Relaxed structures: KCuS

In KCuS, a fraction x of the K atoms was replaced by Na. Every composition used one cell of 12 atoms with 4 of these sites, and the atoms and the lattice relaxed.

KCuS (Cmcm), relaxed in HSE06 (VASP):
{"group": "Cmcm", "cell": {"a": 4.002, "b": 6.929, "c": 9.483}, "sites": [["Cu", "4c", 0, 0.3331, 0.75], ["K", "4a", 0, 0, 0], ["S", "4c", 0, 0.3333, 0.25]]}

KCuS (Cmcm), relaxed in PBEsol (VASP):
{"group": "Cmcm", "cell": {"a": 3.924, "b": 6.793, "c": 9.466}, "sites": [["Cu", "4c", 0, 0.333, 0.75], ["K", "4a", 0, 0, 0], ["S", "4c", 0, 0.3335, 0.25]]}

K3NaCu4S4 (C2/m), relaxed in PBEsol (VASP):
{"group": "C2/m", "cell": {"a": 19.559, "b": 3.908, "c": 6.78, "beta": 110.1}, "sites": [["Cu", "4i", 0.12, 0.5, 0.2859], ["Cu", "4i", 0.1206, 0, 0.7901], ["K", "2d", 0, 0.5, 0.5], ["K", "4i", 0.2499, 0.5, 0.7493], ["Na", "2a", 0, 0, 0], ["S", "4i", 0.1193, 0.5, 0.9553], ["S", "4i", 0.1228, 0, 0.456]]}

K3NaCu4S4 (C2/m), relaxed in r2SCAN (VASP):
{"group": "C2/m", "cell": {"a": 19.557, "b": 3.942, "c": 6.843, "beta": 110.22}, "sites": [["Cu", "4i", 0.1197, 0.5, 0.2863], ["Cu", "4i", 0.1201, 0, 0.7902], ["K", "2d", 0, 0.5, 0.5], ["K", "4i", 0.25, 0, 0.2498], ["Na", "2a", 0, 0, 0], ["S", "4i", 0.1182, 0.5, 0.9554], ["S", "4i", 0.1228, 0, 0.4565]]}

KNaCu2S2 (Imm2), relaxed in PBEsol (VASP):
{"group": "Imm2", "cell": {"a": 3.888, "b": 17.816, "c": 6.77}, "sites": [["Cu", "2a", 0, 0, 0.6724], ["Cu", "2b", 0, 0.5, 0.6655], ["Cu", "4d", 0, 0.2505, 0.3282], ["K", "4d", 0, 0.3748, 0.0015], ["Na", "4d", 0, 0.1244, 0.0065], ["S", "2a", 0, 0, 0.3329], ["S", "2b", 0, 0.5, 0.3381], ["S", "4d", 0, 0.2555, 0.6593]]}

KNaCu2S2 (Imm2), relaxed in r2SCAN (VASP):
{"group": "Imm2", "cell": {"a": 3.913, "b": 17.779, "c": 6.835}, "sites": [["Cu", "2a", 0, 0, 0.6741], ["Cu", "2b", 0, 0.5, 0.6668], ["Cu", "4d", 0, 0.25, 0.3251], ["K", "4d", 0, 0.3744, 0.0032], ["Na", "4d", 0, 0.1231, 0.0094], ["S", "2a", 0, 0, 0.334], ["S", "2b", 0, 0.5, 0.3404], ["S", "4d", 0, 0.2582, 0.6546]]}

KNa3Cu4S4 (C2/m), relaxed in PBEsol (VASP):
{"group": "C2/m", "cell": {"a": 18.278, "b": 3.883, "c": 6.735, "beta": 111.49}, "sites": [["Cu", "4i", 0.1312, 0.5, 0.2971], ["Cu", "4i", 0.1325, 0, 0.8018], ["K", "2d", 0, 0.5, 0.5], ["Na", "2a", 0, 0, 0], ["Na", "4i", 0.2499, 0, 0.2528], ["S", "4i", 0.1294, 0.5, 0.9651], ["S", "4i", 0.1327, 0, 0.4659]]}

KNa3Cu4S4 (C2/m), relaxed in r2SCAN (VASP):
{"group": "C2/m", "cell": {"a": 18.158, "b": 3.911, "c": 6.788, "beta": 111.74}, "sites": [["Cu", "4i", 0.1319, 0.5, 0.2977], ["Cu", "4i", 0.1331, 0, 0.8031], ["K", "2d", 0, 0.5, 0.5], ["Na", "2a", 0, 0, 0], ["Na", "4i", 0.2498, 0.5, 0.746], ["S", "4i", 0.1297, 0.5, 0.9662], ["S", "4i", 0.1338, 0, 0.4672]]}

NaCuS (Cmcm), relaxed in HSE06 (VASP):
{"group": "Cmcm", "cell": {"a": 3.94, "b": 6.819, "c": 8.056}, "sites": [["Cu", "4c", 0, 0.3332, 0.75], ["Na", "4a", 0, 0, 0], ["S", "4c", 0, 0.333, 0.25]]}

NaCuS (Cmcm), relaxed in r2SCAN (VASP):
{"group": "Cmcm", "cell": {"a": 3.898, "b": 6.75, "c": 8.017}, "sites": [["Cu", "4c", 0, 0.3329, 0.75], ["Na", "4a", 0, 0, 0], ["S", "4c", 0, 0.3336, 0.25]]}
